Crystal record: ScSbTi4O11 (Cm)

This crystal was modelled from Bi2Ti4O11 (C2/m) by replacing Bi by Sc, then replacing 50% of the Sc by Sb in an ordered pattern.

Structure relaxed by HSE06 in our DFT code. Also run on that structure: LDA+U (VASP; U = 3 eV on Ti d). Relaxed separately: r2SCAN (our DFT code).

Computing times, on virtual CPUs of a shared AMD EPYC server
Method | k-points | One run
HSE06 (our DFT code) | 4×4×4 | 2.6 min on 2 CPUs
r2SCAN (our DFT code) | 6×6×6 | 3.4 min on 1 CPU
LDA+U (VASP) | 6×6×6 | not given
r2SCAN+D3(BJ)-ATM (our DFT code) | 6×6×6 | 2 min on 1 CPU
RS-DDH (VASP) | 3×3×3 | not given
One run is the wall time to compute the 17-atom cell from scratch, at fixed geometry with those k-points, plus any analysis of its bands, orbitals and charges, which differs between methods. One run of RS-DDH (VASP) leaves out the run for its permittivity. Semilocal runs correct the energies, forces and stresses of HSE06 (our DFT code) for a coarse k-mesh, and a single run's time leaves them out.

Spin-orbit coupling is left out of the properties listed below, though the crystal holds Sb. The HSE06 k-mesh is coarse, which can put its gap about 0.05 eV off.

The crystal is monoclinic (Cm). Its primitive cell in fractional coordinates:
a, b, c = 3.683, 7.663, 7.663 Å; α, β, γ = 80.77°, 103.91°, 103.91°
O 0.9957 0.9881 0.0032
O 0.9442 0.5693 0.3191
O 0.0606 0.4588 0.6625
O 0.8678 0.0994 0.6361
O 0.1418 0.9166 0.3671
O 0.7922 0.6228 0.9616
O 0.1947 0.3557 0.0336
O 0.7065 0.1704 0.2426
O 0.2973 0.8376 0.7569
O 0.6461 0.713 0.5791
O 0.3613 0.323 0.3997
Ti 0.8835 0.2908 0.4762
Ti 0.1211 0.7152 0.5269
Ti 0.8393 0.8816 0.7971
Ti 0.1563 0.1099 0.2026
Sb 0.6228 0.3922 0.8533
Sc 0.3689 0.5557 0.1822

Sc has 6 O at 1.95 to 2.48 Å; Ti has 6 O at 1.75 to 2.27 Å; Sb has 5 O at 1.97 to 2.35 Å.

Band gap (eV): HSE06 gives 2.93, r2SCAN gives 2.00, LDA+U gives 2.05
Formation energy (eV/atom): HSE06 gives −2.914, r2SCAN gives −3.035
Volume per atom (Å³): HSE06 gives 11.92, r2SCAN gives 11.99
Harmonic-mean hole mass (m_e): r2SCAN gives 1.98

In HSE06 the gap is indirect.

At 0 K, HSE06 finds it unstable, with imaginary vibration at the zone centre (down to 150i cm⁻¹).